Relaxed structures: CoPSe

In CoPSe, one P atom in 8 was replaced by Si or S. All runs used one cell of 24 atoms, in which the atoms and the lattice relaxed.

Si substituting for P in CoPSe (P21/c), 1 in 8, relaxed in r2SCAN:
24
Lattice="4.2798 0.0015 5.4596 -1.5062 5.5815 5.5322 -1.5265 -5.5994 5.545" pbc="T T T"
Se 1.023 -0.719 3.602
Co 0.265 2.762 4.097
Si -0.479 0.733 4.714
P 3.272 -0.714 6.253
Se 0.234 -2.097 6.381
Se 0.248 3.478 6.366
Co -0.535 -5.525 6.883
Co 2.524 -2.721 6.891
Co -0.543 0.055 6.917
Se 1.756 0.689 7.387
P -1.272 -3.513 7.535
P -1.26 2.063 7.505
P 2.51 -2.079 9.032
P 2.534 3.488 9.023
Se -0.527 -0.694 9.167
Co -1.277 2.7 9.643
Co 1.79 5.501 9.647
Co 1.734 -0.099 9.661
Se 0.99 -3.501 10.154
Se 1.013 2.076 10.152
P -2.026 0.701 10.283
P 1.748 -0.724 11.797
Co 1.001 -2.736 12.426
Se 0.243 0.681 12.927

Si substituting for P in CoPSe (P21/c), 1 in 8, relaxed in PBEsol:
24
Lattice="4.2439 0.0019 5.4207 -1.4761 5.5303 5.4796 -1.4981 -5.5494 5.4931" pbc="T T T"
Se 1.03 -0.722 3.567
Co 0.276 2.737 4.067
Si -0.481 0.734 4.691
P 3.262 -0.724 6.191
Se 0.261 -2.067 6.318
Se 0.274 3.46 6.304
Co -0.51 -5.475 6.828
Co 2.507 -2.697 6.828
Co -0.508 0.053 6.868
Se 1.741 0.697 7.331
P -1.238 2.027 7.449
P -1.253 -3.5 7.478
P 2.512 -2.045 8.944
P 2.535 3.474 8.935
Se -0.492 -0.702 9.081
Co 1.726 -0.099 9.564
Co -1.237 2.675 9.562
Co 1.788 5.452 9.559
Se 0.986 -3.483 10.074
Se 1.009 2.045 10.07
P -1.993 0.71 10.202
P 1.773 -0.733 11.679
Co 1.013 -2.71 12.31
Se 0.257 0.686 12.819

S substituting for P in CoPSe (P21/c), 1 in 8, relaxed in r2SCAN:
24
Lattice="4.3295 0.0012 5.5221 -1.4776 5.5825 5.5593 -1.4718 -5.5742 5.5523" pbc="T T T"
Se 1.076 -0.715 3.602
Co 0.261 2.718 4.133
S -0.454 0.709 4.762
P 3.33 -0.698 6.308
Se 0.3 -2.091 6.412
Se 0.297 3.485 6.417
Co -0.474 -5.495 6.913
Co 2.586 -2.71 6.945
Co -0.488 0.084 6.918
Se 1.818 0.693 7.446
P -1.214 -3.476 7.531
P -1.23 2.099 7.562
P 2.591 -2.094 9.081
P 2.588 3.498 9.079
Se -0.424 -0.685 9.18
Co 1.856 -0.075 9.735
Co -1.21 2.732 9.694
Co 1.848 5.503 9.721
Se 1.093 -3.477 10.225
Se 1.079 2.105 10.23
P -1.956 0.711 10.329
P 1.836 -0.704 11.88
Co 1.113 -2.707 12.499
Se 0.336 0.702 13.002

S substituting for P in CoPSe (P21/c), 1 in 8, relaxed in PBEsol:
24
Lattice="4.2937 0.0014 5.4833 -1.447 5.5287 5.506 -1.4406 -5.5194 5.4983" pbc="T T T"
Se 1.085 -0.718 3.565
Co 0.271 2.684 4.106
S -0.455 0.717 4.734
P 3.319 -0.705 6.247
Se 0.328 -2.058 6.347
Se 0.325 3.464 6.352
Co -0.446 -5.441 6.857
Co 2.569 -2.682 6.882
Co -0.458 0.087 6.854
Se 1.801 0.698 7.392
P -1.193 -3.457 7.471
P -1.209 2.064 7.504
P 2.595 -2.057 8.993
P 2.593 3.479 8.992
Se -0.381 -0.69 9.087
Co 1.862 -0.071 9.644
Co -1.167 2.707 9.612
Co 1.846 5.45 9.633
Se 1.092 -3.454 10.145
Se 1.076 2.074 10.149
P -1.918 0.719 10.244
P 1.858 -0.71 11.764
Co 1.128 -2.679 12.383
Se 0.35 0.708 12.895
